Relaxed structures: Y5RhAu4

Films of Y5RhAu4 with (110) faces were cut to different thicknesses. Each has the bulk's composition, and bare surfaces. The in-plane lattice was held at the bulk's, and all atoms relaxed.

The (110) surface of Y5RhAu4 (P4/mmm), 5.0 Å film, relaxed in r2SCAN:
20
Lattice="17.756 0 0 0 5.026 0 0 0 15.4872" pbc="T T F"
Y 0 2.513 6.432
Y 3.601 2.513 6.457
Y 7.239 2.513 6.499
Y 10.517 2.513 6.499
Y 14.155 2.513 6.457
Au 5.343 0 6.739
Au 12.413 0 6.739
Au 1.78 0 6.753
Rh 8.878 0 6.835
Au 15.976 0 6.753
Au 1.78 2.513 8.734
Au 5.343 2.513 8.749
Rh 8.878 2.513 8.652
Au 12.413 2.513 8.749
Au 15.976 2.513 8.734
Y 3.601 0 9.03
Y 7.239 0 8.988
Y 10.517 0 8.988
Y 14.155 0 9.03
Y 0 0 9.055

The (110) surface of Y5RhAu4 (P4/mmm), 5.0 Å film, relaxed in PBEsol:
20
Lattice="17.5933 0 0 0 4.9753 0 0 0 15.4872" pbc="T T F"
Y 0 2.488 6.435
Y 3.578 2.488 6.455
Y 7.174 2.488 6.499
Y 10.42 2.488 6.499
Y 14.015 2.488 6.455
Au 1.769 0 6.779
Au 5.299 0 6.758
Rh 8.797 0 6.847
Au 12.294 0 6.758
Au 15.825 0 6.779
Rh 8.797 2.488 8.64
Au 1.769 2.488 8.708
Au 5.299 2.488 8.73
Au 12.294 2.488 8.73
Au 15.825 2.488 8.708
Y 3.578 0 9.032
Y 7.174 0 8.988
Y 10.42 0 8.988
Y 14.015 0 9.032
Y 0 0 9.053

The (110) surface of Y5RhAu4 (P4/mmm), 7.5 Å film, relaxed in r2SCAN:
30
Lattice="17.756 0 0 0 5.026 0 0 0 17.9745" pbc="T T F"
Y 0 2.513 6.439
Y 3.602 2.513 6.467
Y 14.154 2.513 6.467
Au 5.392 0 6.631
Au 12.364 0 6.631
Y 7.224 2.513 6.551
Y 10.532 2.513 6.551
Au 1.807 0 6.658
Au 15.949 0 6.658
Rh 8.878 0 6.795
Y 0 0 8.987
Y 3.605 0 8.987
Y 7.227 0 8.987
Y 10.529 0 8.987
Y 14.151 0 8.987
Au 1.729 2.513 8.987
Au 5.379 2.513 8.987
Rh 8.878 2.513 8.987
Au 12.377 2.513 8.987
Au 16.027 2.513 8.987
Rh 8.878 0 11.179
Au 1.807 0 11.316
Au 5.392 0 11.343
Au 12.364 0 11.343
Au 15.949 0 11.316
Y 7.224 2.513 11.423
Y 10.532 2.513 11.423
Y 0 2.513 11.535
Y 3.602 2.513 11.508
Y 14.154 2.513 11.508

The (110) surface of Y5RhAu4 (P4/mmm), 7.5 Å film, relaxed in PBEsol:
30
Lattice="17.5933 0 0 0 4.9753 0 0 0 17.9745" pbc="T T F"
Y 0 2.488 6.466
Y 3.579 2.488 6.478
Y 14.014 2.488 6.478
Y 7.159 2.488 6.568
Y 10.434 2.488 6.568
Au 1.793 0 6.693
Au 5.348 0 6.66
Au 12.246 0 6.66
Au 15.801 0 6.693
Rh 8.797 0 6.809
Y 0 0 8.987
Y 3.579 0 8.987
Y 7.164 0 8.987
Y 10.43 0 8.987
Y 14.014 0 8.987
Au 1.727 2.488 8.987
Au 5.33 2.488 8.987
Rh 8.797 2.488 8.987
Au 12.263 2.488 8.987
Au 15.867 2.488 8.987
Rh 8.797 0 11.165
Au 1.793 0 11.282
Au 5.348 0 11.315
Au 12.246 0 11.315
Au 15.801 0 11.282
Y 7.159 2.488 11.407
Y 10.434 2.488 11.407
Y 0 2.488 11.508
Y 3.579 2.488 11.496
Y 14.014 2.488 11.496

The (110) surface of Y5RhAu4 (P4/mmm), 9.9 Å film, relaxed in r2SCAN:
40
Lattice="17.756 0 0 0 5.026 0 0 0 20.4617" pbc="T T F"
Y 0 2.513 6.336
Y 3.606 2.513 6.374
Y 14.15 2.513 6.374
Y 7.226 2.513 6.529
Y 10.53 2.513 6.529
Au 1.79 0 6.646
Au 15.966 0 6.646
Au 5.384 0 6.681
Au 12.372 0 6.681
Rh 8.878 0 6.888
Au 1.765 2.513 8.745
Au 15.991 2.513 8.745
Au 5.328 2.513 8.833
Au 12.428 2.513 8.833
Rh 8.878 2.513 8.909
Y 0 0 9.013
Y 3.572 0 9.001
Y 7.205 0 9.044
Y 10.551 0 9.044
Y 14.184 0 9.001
Y 0 2.513 11.449
Y 7.205 2.513 11.418
Y 10.551 2.513 11.418
Y 3.572 2.513 11.46
Y 14.184 2.513 11.46
Au 5.328 0 11.628
Rh 8.878 0 11.552
Au 12.428 0 11.628
Au 1.765 0 11.717
Au 15.991 0 11.717
Rh 8.878 2.513 13.574
Au 1.79 2.513 13.816
Au 5.384 2.513 13.781
Au 12.372 2.513 13.781
Au 15.966 2.513 13.816
Y 7.226 0 13.932
Y 10.53 0 13.932
Y 0 0 14.126
Y 3.606 0 14.088
Y 14.15 0 14.088

The (110) surface of Y5RhAu4 (P4/mmm), 9.9 Å film, relaxed in PBEsol:
40
Lattice="17.5933 0 0 0 4.9753 0 0 0 20.4617" pbc="T T F"
Y 0 2.488 6.363
Y 3.579 2.488 6.4
Y 14.014 2.488 6.4
Y 7.162 2.488 6.552
Y 10.432 2.488 6.552
Au 1.774 0 6.696
Au 5.336 0 6.729
Au 12.258 0 6.729
Au 15.82 0 6.696
Rh 8.797 0 6.917
Au 1.751 2.488 8.743
Au 15.843 2.488 8.743
Au 5.283 2.488 8.83
Au 12.31 2.488 8.83
Rh 8.797 2.488 8.904
Y 0 0 9.034
Y 3.541 0 9.022
Y 14.052 0 9.022
Y 7.14 0 9.061
Y 10.453 0 9.061
Y 0 2.488 11.428
Y 3.541 2.488 11.44
Y 7.14 2.488 11.401
Y 10.453 2.488 11.401
Y 14.052 2.488 11.44
Au 5.283 0 11.632
Rh 8.797 0 11.557
Au 12.31 0 11.632
Au 1.751 0 11.719
Au 15.843 0 11.719
Rh 8.797 2.488 13.545
Au 5.336 2.488 13.733
Au 12.258 2.488 13.733
Au 1.774 2.488 13.766
Au 15.82 2.488 13.766
Y 7.162 0 13.91
Y 10.432 0 13.91
Y 0 0 14.098
Y 3.579 0 14.061
Y 14.014 0 14.061
